Relaxed structures: CdZn4S5

The amount of N in CdZn4S5 was varied, by putting it in place of one S atom (site 2 of 5) in cells of 30 and 10 atoms. In each cell the atoms and the lattice relaxed.

N substituting for S (site 2 of 5) in CdZn4S5 (R3m), 6.67% N, relaxed in PBE (VASP):
30
Lattice="-0.0001 6.6822 -0.0004 5.7868 3.341 -0.0009 -1.9271 -1.1126 -15.972" pbc="T T T"
S 1.919 1.121 -14.961
S 3.86 4.442 -14.962
S 0.013 4.462 -14.949
Zn 1.928 1.115 -12.613
Zn 0.001 4.456 -12.594
Zn 3.858 4.453 -12.613
S 0 0.006 -11.833
S 1.935 3.338 -11.833
S 3.853 6.679 -11.839
Zn 0.003 0.009 -9.454
Zn 1.938 3.339 -9.455
Zn 3.854 6.68 -9.459
S 0.003 2.248 -8.697
S 1.916 5.561 -8.697
S 3.877 8.901 -8.698
Zn 0.001 2.549 -6.292
Zn 1.651 5.408 -6.292
Zn 4.137 8.749 -6.292
S 1.93 1.114 -5.732
N 0.001 4.455 -5.679
S 3.859 4.455 -5.733
Zn -0.001 4.454 -3.706
Zn 1.928 1.113 -3.418
Zn 3.857 4.454 -3.419
S 1.896 3.36 -2.656
S 0 6.644 -2.656
S 3.889 6.7 -2.656
Cd 1.912 3.354 -0.144
Cd 0.003 6.661 -0.144
Cd 3.87 6.689 -0.144

N substituting for S (site 2 of 5) in CdZn4S5 (R3m), 20% N, spin-polarized, relaxed in PBE (VASP):
10
Lattice="3.7394 0 0 -1.8697 -3.423 -0.0793 0 1.8995 -15.7961" pbc="T T T"
S 1.846 0.834 -14.832
Zn 1.846 0.765 -12.489
S -0.023 -0.442 -11.732
Zn -0.023 -0.534 -9.365
S 1.846 -1.732 -8.622
Zn 1.846 -1.799 -6.219
N -0.023 -1.845 -5.569
Zn -0.023 -1.975 -3.608
S -0.023 0.234 -2.684
Cd 1.846 -3.253 -0.252
